Be2AsI (P3m1)

The starting structure is that of CdTe (P6_3mc), with Te replaced by equal parts of As and I and Cd replaced by Be in one ordered arrangement.

Method
The geometry is from PBE+D3(BJ) (VASP, 450 eV cutoff) under symmetry constraints. Single-point runs followed with G0W0@PBE (ABINIT). Values from the machine-learned potential PET-OMat-S+D3(BJ) and r2SCAN+D3(BJ) (VASP) follow a separate relaxation.

Computing times, on virtual CPUs of a shared server
Method | k-points | One run
PBE+D3(BJ) (VASP) | 8×8×4 | not given
r2SCAN+D3(BJ) (VASP) | 8×8×4 | not given
HSE06 (VASP) | 5×5×2 | not given
G0W0@PBE (ABINIT) | 4×4×2 | 5.2 min on 8 CPUs
PET-OMat-S+D3(BJ) | n/a | under 1 s on 1 CPU
One run is the wall time to compute the 4-atom cell from scratch, at fixed geometry with those k-points, plus any analysis of its bands, orbitals and charges, which differs between methods.

The G0W0@PBE gap is rough, as its k-mesh is coarse. Spin-orbit coupling is left out of the properties listed below, though the crystal holds I. The formation energy's elemental references include the I2 molecule. In PBE+D3(BJ), the conduction edge lies off the points of symmetry and was only roughly located, which at times puts the electron mass 10% or more off.

Structure
The crystal is trigonal (P3m1). Its primitive cell in fractional coordinates:
a, b, c = 3.796, 3.796, 6.747 Å; α, β, γ = 90°, 90°, 120°
Be 0.3333 0.6667 0.8972
Be 0.6667 0.3333 0.5738
As 0.6667 0.3333 0.8913
I 0.3333 0.6667 0.3877

Properties
Property | PBE+D3(BJ) | G0W0@PBE | PET-OMat-S+D3(BJ) | r2SCAN+D3(BJ)
Band gap (eV) | 1.24 | 2.21 | n/a | 1.62
Formation energy (eV/atom) | −0.144 | n/a | −0.150 | n/a
Volume per atom (Å³) | 21.05 | n/a | 20.85 | 21.78
Mean static permittivity | 9.2 | n/a | n/a | n/a
Bulk modulus (GPa) | 38 | n/a | 37 | 36
Harmonic-mean electron mass (m_e) | 0.402 | n/a | n/a | 0.397

In PBE+D3(BJ) the gap is indirect; the valence edge is mainly As p.

Stability
At 0 K, PBE+D3(BJ) finds no imaginary vibration at the zone centre.